Relaxed structures: HfCuAl2

In HfCuAl2, one Hf atom in 8 was replaced by Ti, V or Zr. All runs used one cell of 32 atoms, in which the atoms and the lattice relaxed.

HfCuAl2 (P4/mmm), relaxed in r2SCAN+D3(BJ):
{"group": "P4/mmm", "cell": {"a": 3.983, "c": 3.924}, "sites": [["Al", "2e", 0, 0.5, 0.5], ["Cu", "1c", 0.5, 0.5, 0], ["Hf", "1a", 0, 0, 0]]}

HfCuAl2 (P4/mmm), relaxed in HSE06:
{"group": "P4/mmm", "cell": {"a": 4.034, "c": 3.962}, "sites": [["Al", "2e", 0, 0.5, 0.5], ["Cu", "1c", 0.5, 0.5, 0], ["Hf", "1a", 0, 0, 0]]}

HfCuAl2 (P4/mmm), relaxed in HISS:
{"group": "P4/mmm", "cell": {"a": 4.025, "c": 3.953}, "sites": [["Al", "2e", 0, 0.5, 0.5], ["Cu", "1c", 0.5, 0.5, 0], ["Hf", "1a", 0, 0, 0]]}

Ti substituting for Hf in HfCuAl2 (P4/mmm), 1 in 8, relaxed in r2SCAN:
{"group": "I4/mmm", "cell": {"a": 7.99, "c": 15.708}, "sites": [["Al", "16n", 0, 0.247, 0.1227], ["Al", "16n", 0, 0.2503, 0.3752], ["Cu", "8f", 0.25, 0.25, 0.25], ["Cu", "8h", 0.2473, 0.2473, 0], ["Hf", "2b", 0, 0, 0.5], ["Hf", "4c", 0, 0.5, 0], ["Hf", "4d", 0, 0.5, 0.25], ["Hf", "4e", 0, 0, 0.2501], ["Ti", "2a", 0, 0, 0]]}

Ti substituting for Hf in HfCuAl2 (P4/mmm), 1 in 8, relaxed in PBEsol:
{"group": "I4/mmm", "cell": {"a": 7.964, "c": 15.625}, "sites": [["Al", "16n", 0, 0.247, 0.1227], ["Al", "16n", 0, 0.2503, 0.3752], ["Cu", "8f", 0.25, 0.25, 0.25], ["Cu", "8h", 0.2475, 0.2475, 0], ["Hf", "2b", 0, 0, 0.5], ["Hf", "4c", 0, 0.5, 0], ["Hf", "4d", 0, 0.5, 0.25], ["Hf", "4e", 0, 0, 0.25], ["Ti", "2a", 0, 0, 0]]}

Ti substituting for Hf in HfCuAl2 (P4/mmm), 1 in 8, relaxed in r2SCAN+D3(BJ):
{"group": "I4/mmm", "cell": {"a": 7.947, "c": 15.605}, "sites": [["Al", "16n", 0, 0.247, 0.1227], ["Al", "16n", 0, 0.2503, 0.3752], ["Cu", "8f", 0.25, 0.25, 0.25], ["Cu", "8h", 0.2473, 0.2473, 0], ["Hf", "2b", 0, 0, 0.5], ["Hf", "4c", 0, 0.5, 0], ["Hf", "4d", 0, 0.5, 0.25], ["Hf", "4e", 0, 0, 0.2501], ["Ti", "2a", 0, 0, 0]]}

Ti substituting for Hf in HfCuAl2 (P4/mmm), 1 in 8, relaxed in HSE06:
{"group": "I4/mmm", "cell": {"a": 8.047, "c": 15.743}, "sites": [["Al", "16n", 0, 0.2465, 0.1226], ["Al", "16n", 0, 0.2504, 0.3753], ["Cu", "8f", 0.25, 0.25, 0.25], ["Cu", "8h", 0.247, 0.247, 0], ["Hf", "2b", 0, 0, 0.5], ["Hf", "4c", 0, 0.5, 0], ["Hf", "4d", 0, 0.5, 0.25], ["Hf", "4e", 0, 0, 0.2503], ["Ti", "2a", 0, 0, 0]]}

Ti substituting for Hf in HfCuAl2 (P4/mmm), 1 in 8, relaxed in HISS:
{"group": "I4/mmm", "cell": {"a": 8.031, "c": 15.705}, "sites": [["Al", "16n", 0, 0.2463, 0.1225], ["Al", "16n", 0, 0.2505, 0.3754], ["Cu", "8f", 0.25, 0.25, 0.25], ["Cu", "8h", 0.2471, 0.2471, 0], ["Hf", "2b", 0, 0, 0.5], ["Hf", "4c", 0, 0.5, 0], ["Hf", "4d", 0, 0.5, 0.25], ["Hf", "4e", 0, 0, 0.2505], ["Ti", "2a", 0, 0, 0]]}

V substituting for Hf in HfCuAl2 (P4/mmm), 1 in 8, relaxed in r2SCAN:
{"group": "I4/mmm", "cell": {"a": 7.98, "c": 15.617}, "sites": [["Al", "16n", 0, 0.2446, 0.121], ["Al", "16n", 0, 0.2504, 0.3752], ["Cu", "8f", 0.25, 0.25, 0.25], ["Cu", "8h", 0.2466, 0.2466, 0], ["Hf", "2b", 0, 0, 0.5], ["Hf", "4c", 0, 0.5, 0], ["Hf", "4d", 0, 0.5, 0.25], ["Hf", "4e", 0, 0, 0.2504], ["V", "2a", 0, 0, 0]]}

V substituting for Hf in HfCuAl2 (P4/mmm), 1 in 8, relaxed in PBEsol:
{"group": "I4/mmm", "cell": {"a": 7.954, "c": 15.541}, "sites": [["Al", "16n", 0, 0.2449, 0.1211], ["Al", "16n", 0, 0.2504, 0.3752], ["Cu", "8f", 0.25, 0.25, 0.25], ["Cu", "8h", 0.2468, 0.2468, 0], ["Hf", "2b", 0, 0, 0.5], ["Hf", "4c", 0, 0.5, 0], ["Hf", "4d", 0, 0.5, 0.25], ["Hf", "4e", 0, 0, 0.2502], ["V", "2a", 0, 0, 0]]}

V substituting for Hf in HfCuAl2 (P4/mmm), 1 in 8, relaxed in r2SCAN+D3(BJ):
{"group": "I4/mmm", "cell": {"a": 7.935, "c": 15.521}, "sites": [["Al", "16n", 0, 0.2447, 0.1211], ["Al", "16n", 0, 0.2505, 0.3753], ["Cu", "8f", 0.25, 0.25, 0.25], ["Cu", "8h", 0.2466, 0.2466, 0], ["Hf", "2b", 0, 0, 0.5], ["Hf", "4c", 0, 0.5, 0], ["Hf", "4d", 0, 0.5, 0.25], ["Hf", "4e", 0, 0, 0.2504], ["V", "2a", 0, 0, 0]]}

V substituting for Hf in HfCuAl2 (P4/mmm), 1 in 8, relaxed in HSE06:
{"group": "I4/mmm", "cell": {"a": 8.037, "c": 15.64}, "sites": [["Al", "16n", 0, 0.2437, 0.1207], ["Al", "16n", 0, 0.2504, 0.3754], ["Cu", "8f", 0.25, 0.25, 0.25], ["Cu", "8h", 0.2461, 0.2461, 0], ["Hf", "2b", 0, 0, 0.5], ["Hf", "4c", 0, 0.5, 0], ["Hf", "4d", 0, 0.5, 0.25], ["Hf", "4e", 0, 0, 0.2504], ["V", "2a", 0, 0, 0]]}

V substituting for Hf in HfCuAl2 (P4/mmm), 1 in 8, relaxed in HISS:
{"group": "I4/mmm", "cell": {"a": 8.022, "c": 15.597}, "sites": [["Al", "16n", 0, 0.2434, 0.1204], ["Al", "16n", 0, 0.2503, 0.3754], ["Cu", "8f", 0.25, 0.25, 0.25], ["Cu", "8h", 0.2466, 0.2466, 0], ["Hf", "2b", 0, 0, 0.5], ["Hf", "4c", 0, 0.5, 0], ["Hf", "4d", 0, 0.5, 0.25], ["Hf", "4e", 0, 0, 0.2504], ["V", "2a", 0, 0, 0]]}

Zr substituting for Hf in HfCuAl2 (P4/mmm), 1 in 8, relaxed in r2SCAN:
{"group": "I4/mmm", "cell": {"a": 8.019, "c": 15.806}, "sites": [["Al", "16n", 0, 0.2499, 0.3749], ["Al", "16n", 0, 0.2505, 0.1252], ["Cu", "8f", 0.25, 0.25, 0.25], ["Cu", "8h", 0.2479, 0.2479, 0.5], ["Hf", "2b", 0, 0, 0.5], ["Hf", "4c", 0, 0.5, 0], ["Hf", "4d", 0, 0.5, 0.25], ["Hf", "4e", 0, 0, 0.2499], ["Zr", "2a", 0, 0, 0]]}

Zr substituting for Hf in HfCuAl2 (P4/mmm), 1 in 8, relaxed in PBEsol:
{"group": "I4/mmm", "cell": {"a": 7.991, "c": 15.72}, "sites": [["Al", "16n", 0, 0.2499, 0.3749], ["Al", "16n", 0, 0.2504, 0.1251], ["Cu", "8f", 0.25, 0.25, 0.25], ["Cu", "8h", 0.248, 0.248, 0.5], ["Hf", "2b", 0, 0, 0.5], ["Hf", "4c", 0, 0.5, 0], ["Hf", "4d", 0, 0.5, 0.25], ["Hf", "4e", 0, 0, 0.2498], ["Zr", "2a", 0, 0, 0]]}

Zr substituting for Hf in HfCuAl2 (P4/mmm), 1 in 8, relaxed in r2SCAN+D3(BJ):
{"group": "I4/mmm", "cell": {"a": 7.976, "c": 15.705}, "sites": [["Al", "16n", 0, 0.25, 0.3749], ["Al", "16n", 0, 0.2504, 0.1252], ["Cu", "8f", 0.25, 0.25, 0.25], ["Cu", "8h", 0.248, 0.248, 0.5], ["Hf", "2b", 0, 0, 0.5], ["Hf", "4c", 0, 0.5, 0], ["Hf", "4d", 0, 0.5, 0.25], ["Hf", "4e", 0, 0, 0.2499], ["Zr", "2a", 0, 0, 0]]}

Zr substituting for Hf in HfCuAl2 (P4/mmm), 1 in 8, relaxed in HSE06:
{"group": "I4/mmm", "cell": {"a": 8.076, "c": 15.841}, "sites": [["Al", "16n", 0, 0.25, 0.3749], ["Al", "16n", 0, 0.2502, 0.1251], ["Cu", "8f", 0.25, 0.25, 0.25], ["Cu", "8h", 0.2483, 0.2483, 0.5], ["Hf", "2b", 0, 0, 0.5], ["Hf", "4c", 0, 0.5, 0], ["Hf", "4d", 0, 0.5, 0.25], ["Hf", "4e", 0, 0, 0.2499], ["Zr", "2a", 0, 0, 0]]}

Zr substituting for Hf in HfCuAl2 (P4/mmm), 1 in 8, relaxed in HISS:
{"group": "I4/mmm", "cell": {"a": 8.059, "c": 15.81}, "sites": [["Al", "16n", 0, 0.25, 0.3749], ["Al", "16n", 0, 0.2503, 0.1251], ["Cu", "8f", 0.25, 0.25, 0.25], ["Cu", "8h", 0.2483, 0.2483, 0.5], ["Hf", "2b", 0, 0, 0.5], ["Hf", "4c", 0, 0.5, 0], ["Hf", "4d", 0, 0.5, 0.25], ["Hf", "4e", 0, 0, 0.2499], ["Zr", "2a", 0, 0, 0]]}
